Relaxed structures: MgZn5Se4Te2

In MgZn5Se4Te2, every Mg atom was replaced by Cd or Hg. Each began in the structure of MgZn5Se4Te2, and the atoms and the lattice relaxed within its symmetry.

MgZn5Se4Te2 (P31m), relaxed in PBEsol (VASP):
{"group": "P31m", "cell": {"a": 7.134, "c": 6.767}, "sites": [["Mg", "1a", 0, 0, 0.5054], ["Se", "1a", 0, 0, 0.8892], ["Se", "3c", 0, 0.3411, 0.3722], ["Te", "2b", "1/3", "2/3", 0.8705], ["Zn", "2b", "1/3", "2/3", 0.482], ["Zn", "3c", 0, 0.321, 0.0113]]}

CdZn5Se4Te2 (P31m), relaxed in r2SCAN (VASP):
{"group": "P31m", "cell": {"a": 7.199, "c": 6.842}, "sites": [["Cd", "1a", 0, 0, 0.5079], ["Se", "1a", 0, 0, 0.8986], ["Se", "3c", 0, 0.3476, 0.3693], ["Te", "2b", "1/3", "2/3", 0.8691], ["Zn", "2b", "1/3", "2/3", 0.4827], ["Zn", "3c", 0, 0.3227, 0.0107]]}

HgZn5Se4Te2 (P31m), relaxed in HSE06 (VASP):
{"group": "P31m", "cell": {"a": 7.239, "c": 6.874}, "sites": [["Hg", "1a", 0, 0, 0.5105], ["Se", "1a", 0, 0, 0.8997], ["Se", "3c", 0, 0.3471, 0.3693], ["Te", "2b", "1/3", "2/3", 0.8687], ["Zn", "2b", "1/3", "2/3", 0.482], ["Zn", "3c", 0, 0.3235, 0.0101]]}

HgZn5Se4Te2 (P31m), relaxed in PBEsol (VASP):
{"group": "P31m", "cell": {"a": 7.161, "c": 6.809}, "sites": [["Hg", "1a", 0, 0, 0.5112], ["Se", "1a", 0, 0, 0.9016], ["Se", "3c", 0, 0.3486, 0.3687], ["Te", "2b", "1/3", "2/3", 0.8681], ["Zn", "2b", "1/3", "2/3", 0.4823], ["Zn", "3c", 0, 0.324, 0.0101]]}

CdZn5Se4Te2 (P31m), held on the lattice of MgZn5Se4Te2, relaxed in HSE06 (VASP):
{"group": "P31m", "cell": {"a": 7.205, "c": 6.826}, "sites": [["Cd", "1a", 0, 0, 0.5078], ["Se", "1a", 0, 0, 0.8974], ["Se", "3c", 0, 0.3462, 0.3703], ["Te", "2b", "1/3", "2/3", 0.8693], ["Zn", "2b", "1/3", "2/3", 0.4819], ["Zn", "3c", 0, 0.3228, 0.0105]]}

CdZn5Se4Te2 (P31m), held on the lattice of MgZn5Se4Te2, relaxed in PBEsol (VASP):
{"group": "P31m", "cell": {"a": 7.134, "c": 6.767}, "sites": [["Cd", "1a", 0, 0, 0.5082], ["Se", "1a", 0, 0, 0.898], ["Se", "3c", 0, 0.3469, 0.3699], ["Te", "2b", "1/3", "2/3", 0.869], ["Zn", "2b", "1/3", "2/3", 0.4823], ["Zn", "3c", 0, 0.3231, 0.0105]]}

CdZn5Se4Te2 (P31m), held on the lattice of MgZn5Se4Te2, relaxed in r2SCAN (VASP):
{"group": "P31m", "cell": {"a": 7.169, "c": 6.803}, "sites": [["Cd", "1a", 0, 0, 0.508], ["Se", "1a", 0, 0, 0.8987], ["Se", "3c", 0, 0.3476, 0.3695], ["Te", "2b", "1/3", "2/3", 0.869], ["Zn", "2b", "1/3", "2/3", 0.4824], ["Zn", "3c", 0, 0.3227, 0.0107]]}
